YTiZr6 (P-6m2)

YTiZr6 was built from ScHfZr6 (P-6m2) by replacing Hf by Ti, then replacing Sc by Y.

Method
VASP relaxed the cell in r2SCAN, with PBE PAW potentials (Ti_sv, Y_sv, Zr_sv), a 500 eV cutoff, Gaussian smearing of 0.1 eV. A copy was also relaxed with PBEsol (VASP) and the machine-learned potential MACE-MPA-0.

Computing times, on virtual CPUs of a shared Intel Xeon server
Method | k-points | One run
r2SCAN (VASP) | 6×6×7 | not given
r2SCAN (GPAW) | 6×6×7 | 4.6 min on 4 CPUs
PBEsol (VASP) | 6×6×7 | not given
SCAN+rVV10 (VASP) | 6×6×7 | not given
MACE-MPA-0 | n/a | under 1 s on 1 CPU
One run is the wall time to compute the 8-atom cell from scratch, at fixed geometry with those k-points, plus any analysis of its bands, orbitals and charges, which differs between methods.

The density of states is a broadened average over interpolated bands, and can be 20% or more from the value at the Fermi level itself.

Structure
data_YTiZr6
_symmetry_space_group_name_H-M 'P-6m2'
_symmetry_Int_Tables_number 187
_cell_length_a 6.519
_cell_length_b 6.519
_cell_length_c 5.123
_cell_angle_alpha 90
_cell_angle_beta 90
_cell_angle_gamma 120
loop_
_atom_site_label
_atom_site_fract_x
_atom_site_fract_y
_atom_site_fract_z
Y1 0.6667 0.3333 0
Zr1 0.1632 0.3263 0
Zr2 0.0082 0.5041 0.5
Ti1 0 0 0.5

Stability
At 0 K, MACE-MPA-0 finds no imaginary vibration in a supercell of 64 atoms. In r2SCAN it is unstable against its elements.

Properties
Method | Formation energy (eV/atom) | Volume per atom (Å³) | Bulk modulus (GPa) | Density of states at E_F (states/eV per atom)
r2SCAN | 0.075 | 23.57 | n/a | 0.71
PBEsol | 0.068 | 22.51 | n/a | 0.79
MACE-MPA-0 | 0.078 | 23.32 | 83 | n/a

It has no band gap in r2SCAN, and the states at the Fermi level are mainly Zr d and Ti d.